Relaxed structures: Pb3SSe2

In Pb3SSe2, every Pb atom was replaced by Cd or Sn. Each began in the structure of Pb3SSe2, and the atoms and the lattice relaxed within its symmetry.

Cd3SSe2 (P-3m1), relaxed in PBE (VASP):
{"group": "P-3m1", "cell": {"a": 4.0, "c": 9.827}, "sites": [["Cd", "1a", 0, 0, 0], ["Cd", "2d", "1/3", "2/3", 0.342], ["S", "1b", 0, 0, 0.5], ["Se", "2d", "1/3", "2/3", 0.829]]}

Sn3SSe2 (P-3m1), held on the lattice of Pb3SSe2, relaxed in PBE (VASP):
{"group": "P-3m1", "cell": {"a": 4.346, "c": 10.654}, "sites": [["S", "1b", 0, 0, 0.5], ["Se", "2d", "1/3", "2/3", 0.829], ["Sn", "1a", 0, 0, 0], ["Sn", "2d", "1/3", "2/3", 0.3418]]}
